Relaxed structures: Rh2ZnIn

Biaxial strain was applied to Rh2ZnIn in the (110) plane. Positive strain is tensile. The atoms and the rest of the lattice relaxed, so that the only stress is the imposed one.

Rh2ZnIn (P4/mmm), relaxed in mBEEF (VASP):
{"group": "P4/mmm", "cell": {"a": 3.099, "c": 6.155}, "sites": [["In", "1d", 0.5, 0.5, 0.5], ["Rh", "2g", 0, 0, 0.235], ["Zn", "1c", 0.5, 0.5, 0]]}

Rh2ZnIn (P4/mmm), relaxed in HISS (our DFT code):
{"group": "P4/mmm", "cell": {"a": 3.092, "c": 6.131}, "sites": [["In", "1d", 0.5, 0.5, 0.5], ["Rh", "2g", 0, 0, 0.237], ["Zn", "1c", 0.5, 0.5, 0]]}

Rh2ZnIn (P4/mmm), -2% biaxial strain in the (110) plane, relaxed in r2SCAN (our DFT code):
{"group": "Cmmm", "cell": {"a": 4.303, "b": 4.462, "c": 6.032}, "sites": [["In", "2c", 0, 0.5, 0.5], ["Rh", "4k", 0, 0, 0.2343], ["Zn", "2b", 0, 0.5, 0]]}

Rh2ZnIn (P4/mmm), -2% biaxial strain in the (110) plane, relaxed in PBEsol (our DFT code):
{"group": "Cmmm", "cell": {"a": 4.283, "b": 4.441, "c": 6.009}, "sites": [["In", "2c", 0, 0.5, 0.5], ["Rh", "4k", 0, 0, 0.234], ["Zn", "2b", 0, 0.5, 0]]}

Rh2ZnIn (P4/mmm), -2% biaxial strain in the (110) plane, relaxed in mBEEF (VASP):
{"group": "Cmmm", "cell": {"a": 4.295, "b": 4.447, "c": 6.03}, "sites": [["In", "2c", 0, 0.5, 0.5], ["Rh", "4k", 0, 0, 0.235], ["Zn", "2b", 0, 0.5, 0]]}

Rh2ZnIn (P4/mmm), -2% biaxial strain in the (110) plane, relaxed in HISS (our DFT code):
{"group": "Cmmm", "cell": {"a": 4.285, "b": 4.439, "c": 6.008}, "sites": [["In", "2c", 0, 0.5, 0.5], ["Rh", "4k", 0, 0, 0.2369], ["Zn", "2b", 0, 0.5, 0]]}

Rh2ZnIn (P4/mmm), -2% biaxial strain in the (110) plane, relaxed in HSE06 (our DFT code):
{"group": "Cmmm", "cell": {"a": 4.302, "b": 4.458, "c": 6.035}, "sites": [["In", "2c", 0, 0.5, 0.5], ["Rh", "4k", 0, 0, 0.2364], ["Zn", "2b", 0, 0.5, 0]]}

Rh2ZnIn (P4/mmm), -1% biaxial strain in the (110) plane, relaxed in r2SCAN (our DFT code):
{"group": "Cmmm", "cell": {"a": 4.347, "b": 4.427, "c": 6.094}, "sites": [["In", "2c", 0, 0.5, 0.5], ["Rh", "4k", 0, 0, 0.2342], ["Zn", "2b", 0, 0.5, 0]]}

Rh2ZnIn (P4/mmm), -1% biaxial strain in the (110) plane, relaxed in PBEsol (our DFT code):
{"group": "Cmmm", "cell": {"a": 4.326, "b": 4.405, "c": 6.071}, "sites": [["In", "2c", 0, 0.5, 0.5], ["Rh", "4k", 0, 0, 0.2339], ["Zn", "2b", 0, 0.5, 0]]}

Rh2ZnIn (P4/mmm), -1% biaxial strain in the (110) plane, relaxed in mBEEF (VASP):
{"group": "Cmmm", "cell": {"a": 4.339, "b": 4.416, "c": 6.092}, "sites": [["In", "2c", 0, 0.5, 0.5], ["Rh", "4k", 0, 0, 0.235], ["Zn", "2b", 0, 0.5, 0]]}

Rh2ZnIn (P4/mmm), -1% biaxial strain in the (110) plane, relaxed in HISS (our DFT code):
{"group": "Cmmm", "cell": {"a": 4.329, "b": 4.405, "c": 6.07}, "sites": [["In", "2c", 0, 0.5, 0.5], ["Rh", "4k", 0, 0, 0.2369], ["Zn", "2b", 0, 0.5, 0]]}

Rh2ZnIn (P4/mmm), -1% biaxial strain in the (110) plane, relaxed in HSE06 (our DFT code):
{"group": "Cmmm", "cell": {"a": 4.346, "b": 4.424, "c": 6.097}, "sites": [["In", "2c", 0, 0.5, 0.5], ["Rh", "4k", 0, 0, 0.2364], ["Zn", "2b", 0, 0.5, 0]]}

Rh2ZnIn (P4/mmm), +1% biaxial strain in the (110) plane, relaxed in r2SCAN (our DFT code):
{"group": "Cmmm", "cell": {"a": 4.356, "b": 4.435, "c": 6.217}, "sites": [["In", "2c", 0, 0.5, 0.5], ["Rh", "4k", 0, 0, 0.234], ["Zn", "2b", 0, 0.5, 0]]}

Rh2ZnIn (P4/mmm), +1% biaxial strain in the (110) plane, relaxed in PBEsol (our DFT code):
{"group": "Cmmm", "cell": {"a": 4.335, "b": 4.414, "c": 6.193}, "sites": [["In", "2c", 0, 0.5, 0.5], ["Rh", "4k", 0, 0, 0.2336], ["Zn", "2b", 0, 0.5, 0]]}

Rh2ZnIn (P4/mmm), +1% biaxial strain in the (110) plane, relaxed in mBEEF (VASP):
{"group": "Cmmm", "cell": {"a": 4.348, "b": 4.426, "c": 6.215}, "sites": [["In", "2c", 0, 0.5, 0.5], ["Rh", "4k", 0, 0, 0.235], ["Zn", "2b", 0, 0.5, 0]]}

Rh2ZnIn (P4/mmm), +1% biaxial strain in the (110) plane, relaxed in HISS (our DFT code):
{"group": "Cmmm", "cell": {"a": 4.339, "b": 4.416, "c": 6.192}, "sites": [["In", "2c", 0, 0.5, 0.5], ["Rh", "4k", 0, 0, 0.2371], ["Zn", "2b", 0, 0.5, 0]]}

Rh2ZnIn (P4/mmm), +1% biaxial strain in the (110) plane, relaxed in HSE06 (our DFT code):
{"group": "Cmmm", "cell": {"a": 4.356, "b": 4.434, "c": 6.22}, "sites": [["In", "2c", 0, 0.5, 0.5], ["Rh", "4k", 0, 0, 0.2365], ["Zn", "2b", 0, 0.5, 0]]}

Rh2ZnIn (P4/mmm), +2% biaxial strain in the (110) plane, relaxed in r2SCAN (our DFT code):
{"group": "Cmmm", "cell": {"a": 4.321, "b": 4.479, "c": 6.278}, "sites": [["In", "2c", 0, 0.5, 0.5], ["Rh", "4k", 0, 0, 0.2338], ["Zn", "2b", 0, 0.5, 0]]}

Rh2ZnIn (P4/mmm), +2% biaxial strain in the (110) plane, relaxed in PBEsol (our DFT code):
{"group": "Cmmm", "cell": {"a": 4.3, "b": 4.458, "c": 6.255}, "sites": [["In", "2c", 0, 0.5, 0.5], ["Rh", "4k", 0, 0, 0.2335], ["Zn", "2b", 0, 0.5, 0]]}

Rh2ZnIn (P4/mmm), +2% biaxial strain in the (110) plane, relaxed in mBEEF (VASP):
{"group": "Cmmm", "cell": {"a": 4.31, "b": 4.47, "c": 6.276}, "sites": [["In", "2c", 0, 0.5, 0.5], ["Rh", "4k", 0, 0, 0.2349], ["Zn", "2b", 0, 0.5, 0]]}

Rh2ZnIn (P4/mmm), +2% biaxial strain in the (110) plane, relaxed in HISS (our DFT code):
{"group": "Cmmm", "cell": {"a": 4.306, "b": 4.46, "c": 6.254}, "sites": [["In", "2c", 0, 0.5, 0.5], ["Rh", "4k", 0, 0, 0.2372], ["Zn", "2b", 0, 0.5, 0]]}

Rh2ZnIn (P4/mmm), +2% biaxial strain in the (110) plane, relaxed in HSE06 (our DFT code):
{"group": "Cmmm", "cell": {"a": 4.322, "b": 4.478, "c": 6.282}, "sites": [["In", "2c", 0, 0.5, 0.5], ["Rh", "4k", 0, 0, 0.2365], ["Zn", "2b", 0, 0.5, 0]]}

Rh2ZnIn (P4/mmm), +2% biaxial strain in the (110) plane, relaxed in LDA (SIESTA):
{"group": "Cmmm", "cell": {"a": 4.266, "b": 4.421, "c": 6.23}, "sites": [["In", "2c", 0, 0.5, 0.5], ["Rh", "4k", 0, 0, 0.2315], ["Zn", "2b", 0, 0.5, 0]]}

Rh2ZnIn (P4/mmm), +2% biaxial strain in the (110) plane, other dimensions held, relaxed in r2SCAN (our DFT code):
{"group": "Cmmm", "cell": {"a": 4.391, "b": 4.479, "c": 6.278}, "sites": [["In", "2c", 0, 0.5, 0.5], ["Rh", "4k", 0, 0, 0.2342], ["Zn", "2b", 0, 0.5, 0]]}

Rh2ZnIn (P4/mmm), +2% biaxial strain in the (110) plane, other dimensions held, relaxed in PBEsol (our DFT code):
{"group": "Cmmm", "cell": {"a": 4.37, "b": 4.458, "c": 6.255}, "sites": [["In", "2c", 0, 0.5, 0.5], ["Rh", "4k", 0, 0, 0.2338], ["Zn", "2b", 0, 0.5, 0]]}

Rh2ZnIn (P4/mmm), +2% biaxial strain in the (110) plane, other dimensions held, relaxed in mBEEF (VASP):
{"group": "Cmmm", "cell": {"a": 4.383, "b": 4.47, "c": 6.276}, "sites": [["In", "2c", 0, 0.5, 0.5], ["Rh", "4k", 0, 0, 0.2353], ["Zn", "2b", 0, 0.5, 0]]}

Rh2ZnIn (P4/mmm), +2% biaxial strain in the (110) plane, other dimensions held, relaxed in HISS (our DFT code):
{"group": "Cmmm", "cell": {"a": 4.372, "b": 4.46, "c": 6.254}, "sites": [["In", "2c", 0, 0.5, 0.5], ["Rh", "4k", 0, 0, 0.2376], ["Zn", "2b", 0, 0.5, 0]]}

Rh2ZnIn (P4/mmm), +2% biaxial strain in the (110) plane, other dimensions held, relaxed in HSE06 (our DFT code):
{"group": "Cmmm", "cell": {"a": 4.39, "b": 4.478, "c": 6.282}, "sites": [["In", "2c", 0, 0.5, 0.5], ["Rh", "4k", 0, 0, 0.237], ["Zn", "2b", 0, 0.5, 0]]}
